Relaxed structures: Zr3Pd5

One point defect at a time was put into Zr3Pd5: Zr vacancy (14-fold site); Pd vacancy (site 1 of 3); Zr-on-Pd antisite (site 2 of 3). The perfect cell has 32 atoms. Its lattice was held, and the atoms relaxed.

A neutral Zr vacancy (14-fold site) in Zr3Pd5 (P4/mmm), 32-atom cell, relaxed in r2SCAN:
{"group": "I4mm", "cell": {"a": 6.925, "c": 23.434}, "sites": [["Pd", "2a", 0, 0, 0.1878], ["Pd", "2a", 0, 0, 0.3072], ["Pd", "2a", 0, 0, 0.6927], ["Pd", "2a", 0, 0, 0.8118], ["Pd", "4b", 0, 0.5, 0.1899], ["Pd", "4b", 0, 0.5, 0.3114], ["Pd", "8c", 0.225, 0.225, 0.0018], ["Pd", "8c", 0.2357, 0.2357, 0.6229], ["Pd", "8c", 0.2359, 0.2359, 0.3782], ["Zr", "2a", 0, 0, 0.0731], ["Zr", "2a", 0, 0, 0.5509], ["Zr", "2a", 0, 0, 0.9254], ["Zr", "4b", 0, 0.5, 0.0698], ["Zr", "4b", 0, 0.5, 0.4316], ["Zr", "8c", 0.25, 0.25, 0.7509]]}

A neutral Zr vacancy (14-fold site) in Zr3Pd5 (P4/mmm), 32-atom cell, relaxed in PBEsol:
{"group": "I4mm", "cell": {"a": 6.874, "c": 23.197}, "sites": [["Pd", "2a", 0, 0, 0.1878], ["Pd", "2a", 0, 0, 0.3072], ["Pd", "2a", 0, 0, 0.6925], ["Pd", "2a", 0, 0, 0.8121], ["Pd", "4b", 0, 0.5, 0.1897], ["Pd", "4b", 0, 0.5, 0.3117], ["Pd", "8c", 0.2261, 0.2261, 0.0017], ["Pd", "8c", 0.2351, 0.2351, 0.3781], ["Pd", "8c", 0.2356, 0.2356, 0.6231], ["Zr", "2a", 0, 0, 0.073], ["Zr", "2a", 0, 0, 0.5509], ["Zr", "2a", 0, 0, 0.9257], ["Zr", "4b", 0, 0.5, 0.0697], ["Zr", "4b", 0, 0.5, 0.4316], ["Zr", "8c", 0.25, 0.25, 0.7509]]}

A neutral Pd vacancy (site 1 of 3) in Zr3Pd5 (P4/mmm), 32-atom cell, relaxed in r2SCAN:
{"group": "I4/mmm", "cell": {"a": 6.925, "c": 23.434}, "sites": [["Pd", "2b", 0, 0, 0.5], ["Pd", "4c", 0, 0.5, 0], ["Pd", "4e", 0, 0, 0.1238], ["Pd", "4e", 0, 0, 0.3771], ["Pd", "8g", 0, 0.5, 0.124], ["Pd", "16m", 0.2492, 0.2492, 0.3106], ["Zr", "4d", 0, 0.5, 0.25], ["Zr", "4e", 0, 0, 0.2503], ["Zr", "16m", 0.247, 0.247, 0.0693]]}

A neutral Pd vacancy (site 1 of 3) in Zr3Pd5 (P4/mmm), 32-atom cell, relaxed in PBEsol:
{"group": "I4/mmm", "cell": {"a": 6.874, "c": 23.197}, "sites": [["Pd", "2b", 0, 0, 0.5], ["Pd", "4c", 0, 0.5, 0], ["Pd", "4e", 0, 0, 0.1246], ["Pd", "4e", 0, 0, 0.3772], ["Pd", "8g", 0, 0.5, 0.124], ["Pd", "16m", 0.2486, 0.2486, 0.3108], ["Zr", "4d", 0, 0.5, 0.25], ["Zr", "4e", 0, 0, 0.2501], ["Zr", "16m", 0.247, 0.247, 0.0691]]}

A neutral Zr-on-Pd antisite (site 2 of 3) in Zr3Pd5 (P4/mmm), 32-atom cell, relaxed in r2SCAN:
{"group": "I4mm", "cell": {"a": 6.925, "c": 23.434}, "sites": [["Pd", "2a", 0, 0, 0.2487], ["Pd", "2a", 0, 0, 0.3731], ["Pd", "2a", 0, 0, 0.6276], ["Pd", "2a", 0, 0, 0.7518], ["Pd", "2a", 0, 0, 0.8745], ["Pd", "4b", 0, 0.5, 0.1277], ["Pd", "4b", 0, 0.5, 0.2526], ["Pd", "4b", 0, 0.5, 0.3755], ["Pd", "8c", 0.2429, 0.2429, 0.5604], ["Pd", "8c", 0.2454, 0.2454, 0.4392], ["Zr", "2a", 0, 0, 0.1093], ["Zr", "2a", 0, 0, 0.4982], ["Zr", "2a", 0, 0, 0.9893], ["Zr", "4b", 0, 0.5, 0.0016], ["Zr", "8c", 0.2468, 0.2468, 0.6832], ["Zr", "8c", 0.2489, 0.2489, 0.3204]]}

A neutral Zr-on-Pd antisite (site 2 of 3) in Zr3Pd5 (P4/mmm), 32-atom cell, relaxed in PBEsol:
{"group": "I4mm", "cell": {"a": 6.874, "c": 23.197}, "sites": [["Pd", "2a", 0, 0, 0.2495], ["Pd", "2a", 0, 0, 0.3734], ["Pd", "2a", 0, 0, 0.6274], ["Pd", "2a", 0, 0, 0.7517], ["Pd", "2a", 0, 0, 0.8749], ["Pd", "4b", 0, 0.5, 0.1273], ["Pd", "4b", 0, 0.5, 0.2522], ["Pd", "4b", 0, 0.5, 0.3754], ["Pd", "8c", 0.2428, 0.2428, 0.5606], ["Pd", "8c", 0.246, 0.246, 0.4389], ["Zr", "2a", 0, 0, 0.1107], ["Zr", "2a", 0, 0, 0.4983], ["Zr", "2a", 0, 0, 0.9905], ["Zr", "4b", 0, 0.5, 0.0014], ["Zr", "8c", 0.247, 0.247, 0.6832], ["Zr", "8c", 0.2489, 0.2489, 0.3201]]}
